Relaxed structures: TiCu2Ga

The crystal structure of TiCu2Ga was changed from Fm-3m to F-43m or P4/mmm. The composition was held, and the atoms and the lattice relaxed within each structure's symmetry.

TiCu2Ga (Fm-3m), relaxed in TM (VASP):
{"group": "Fm-3m", "cell": {"a": 5.944}, "sites": [["Cu", "8c", 0.25, 0.25, 0.25], ["Ga", "4b", 0, 0, 0.5], ["Ti", "4a", 0, 0, 0]]}

TiCu2Ga (Fm-3m), relaxed in r2SCAN+SOC (our DFT code):
{"group": "Fm-3m", "cell": {"a": 5.962}, "sites": [["Cu", "8c", 0.25, 0.25, 0.25], ["Ga", "4b", 0, 0, 0.5], ["Ti", "4a", 0, 0, 0]]}

TiCu2Ga (F-43m), relaxed in PBEsol (our DFT code):
{"group": "F-43m", "cell": {"a": 5.949}, "sites": [["Cu", "4a", 0, 0, 0], ["Cu", "4c", 0.25, 0.25, 0.25], ["Ga", "4d", 0.25, 0.25, 0.75], ["Ti", "4b", 0, 0, 0.5]]}

TiCu2Ga (F-43m), relaxed in TM (VASP):
{"group": "F-43m", "cell": {"a": 5.956}, "sites": [["Cu", "4a", 0, 0, 0], ["Cu", "4c", 0.25, 0.25, 0.25], ["Ga", "4d", 0.25, 0.25, 0.75], ["Ti", "4b", 0, 0, 0.5]]}

TiCu2Ga (F-43m), relaxed in r2SCAN+SOC (our DFT code):
{"group": "F-43m", "cell": {"a": 5.98}, "sites": [["Cu", "4a", 0, 0, 0], ["Cu", "4c", 0.25, 0.25, 0.25], ["Ga", "4d", 0.25, 0.25, 0.75], ["Ti", "4b", 0, 0, 0.5]]}

TiCu2Ga (P4/mmm), relaxed in PBEsol (our DFT code):
{"group": "P4/mmm", "cell": {"a": 3.794, "c": 3.733}, "sites": [["Cu", "2e", 0, 0.5, 0.5], ["Ga", "1c", 0.5, 0.5, 0], ["Ti", "1a", 0, 0, 0]]}

TiCu2Ga (P4/mmm), relaxed in LDA (GPAW):
{"group": "P4/mmm", "cell": {"a": 3.75, "c": 3.707}, "sites": [["Cu", "2e", 0, 0.5, 0.5], ["Ga", "1c", 0.5, 0.5, 0], ["Ti", "1a", 0, 0, 0]]}

TiCu2Ga (P4/mmm), relaxed in TM (VASP):
{"group": "P4/mmm", "cell": {"a": 3.789, "c": 3.742}, "sites": [["Cu", "2e", 0, 0.5, 0.5], ["Ga", "1c", 0.5, 0.5, 0], ["Ti", "1a", 0, 0, 0]]}

TiCu2Ga (P4/mmm), relaxed in r2SCAN+SOC (our DFT code):
{"group": "P4/mmm", "cell": {"a": 3.81, "c": 3.762}, "sites": [["Cu", "2e", 0, 0.5, 0.5], ["Ga", "1c", 0.5, 0.5, 0], ["Ti", "1a", 0, 0, 0]]}
